Relaxed structures: Ga4Se3S

In Ga4Se3S, every Ga atom was replaced by Al or In. Each began in the structure of Ga4Se3S, and the atoms and the lattice relaxed within its symmetry.

Al4Se3S (Cm), relaxed in rev-vdW-DF2 (VASP):
{"group": "Cm", "cell": {"a": 16.37, "b": 3.715, "c": 6.43, "beta": 97.37}, "sites": [["Al", "2a", 0.0777, 0.5, 0.5284], ["Al", "2a", 0.0779, 0, 0.0236], ["Al", "2a", 0.4185, 0, 0.4797], ["Al", "2a", 0.419, 0.5, 0.9663], ["S", "2a", 0.3556, 0.5, 0.6188], ["Se", "2a", 0.15, 0.5, 0.217], ["Se", "2a", 0.1524, 0, 0.7159], ["Se", "2a", 0.3468, 0, 0.1164]]}

In4Se3S (Cm), relaxed in r2SCAN+D3(BJ) (VASP):
{"group": "Cm", "cell": {"a": 16.904, "b": 3.985, "c": 6.898, "beta": 97.77}, "sites": [["In", "2a", 0.0843, 0, 0.0322], ["In", "2a", 0.0852, 0.5, 0.5243], ["In", "2a", 0.4181, 0.5, 0.9741], ["In", "2a", 0.4187, 0, 0.4714], ["S", "2a", 0.1519, 0, 0.3836], ["Se", "2a", 0.1605, 0.5, 0.8868], ["Se", "2a", 0.341, 0.5, 0.2816], ["Se", "2a", 0.3423, 0, 0.7799]]}

In4Se3S (Cm), relaxed in rev-vdW-DF2 (VASP):
{"group": "Cm", "cell": {"a": 16.786, "b": 4.017, "c": 6.955, "beta": 97.9}, "sites": [["In", "2a", 0.0855, 0, 0.0327], ["In", "2a", 0.0865, 0.5, 0.5247], ["In", "2a", 0.4169, 0.5, 0.9738], ["In", "2a", 0.4176, 0, 0.4709], ["S", "2a", 0.1548, 0, 0.3846], ["Se", "2a", 0.1637, 0.5, 0.888], ["Se", "2a", 0.3378, 0.5, 0.2806], ["Se", "2a", 0.3393, 0, 0.7787]]}

In4Se3S (Cm), relaxed in LDA (CP2K):
{"group": "Cm", "cell": {"a": 16.445, "b": 3.944, "c": 6.827, "beta": 97.9}, "sites": [["In", "2a", 0.0826, 0.5, 0.5294], ["In", "2a", 0.0831, 0, 0.0258], ["In", "2a", 0.4136, 0, 0.4758], ["In", "2a", 0.4144, 0.5, 0.9669], ["S", "2a", 0.344, 0.5, 0.6149], ["Se", "2a", 0.1615, 0.5, 0.2214], ["Se", "2a", 0.1632, 0, 0.7197], ["Se", "2a", 0.3357, 0, 0.112]]}

Al4Se3S (Cm), held on the lattice of Ga4Se3S, relaxed in r2SCAN+D3(BJ) (VASP):
{"group": "Cm", "cell": {"a": 16.056, "b": 3.711, "c": 6.423, "beta": 97.57}, "sites": [["Al", "2a", 0.0819, 0, 0.0344], ["Al", "2a", 0.0825, 0.5, 0.52], ["Al", "2a", 0.4211, 0.5, 0.9764], ["Al", "2a", 0.4214, 0, 0.4713], ["S", "2a", 0.1446, 0, 0.3814], ["Se", "2a", 0.1525, 0.5, 0.8834], ["Se", "2a", 0.3477, 0.5, 0.2843], ["Se", "2a", 0.3504, 0, 0.7829]]}

Al4Se3S (Cm), held on the lattice of Ga4Se3S, relaxed in rev-vdW-DF2 (VASP):
{"group": "Cm", "cell": {"a": 16.024, "b": 3.746, "c": 6.482, "beta": 97.68}, "sites": [["Al", "2a", 0.0824, 0, 0.0348], ["Al", "2a", 0.0831, 0.5, 0.52], ["Al", "2a", 0.4206, 0.5, 0.9764], ["Al", "2a", 0.421, 0, 0.4709], ["S", "2a", 0.1464, 0, 0.382], ["Se", "2a", 0.1546, 0.5, 0.8843], ["Se", "2a", 0.3456, 0.5, 0.2836], ["Se", "2a", 0.3484, 0, 0.7819]]}

Al4Se3S (Cm), held on the lattice of Ga4Se3S, relaxed in LDA (CP2K):
{"group": "Cm", "cell": {"a": 15.761, "b": 3.683, "c": 6.374, "beta": 97.7}, "sites": [["Al", "2a", 0.0827, 0, 0.035], ["Al", "2a", 0.0834, 0.5, 0.5201], ["Al", "2a", 0.4202, 0.5, 0.9766], ["Al", "2a", 0.4205, 0, 0.4703], ["S", "2a", 0.1481, 0, 0.3828], ["Se", "2a", 0.1557, 0.5, 0.8847], ["Se", "2a", 0.3442, 0.5, 0.283], ["Se", "2a", 0.3472, 0, 0.7814]]}
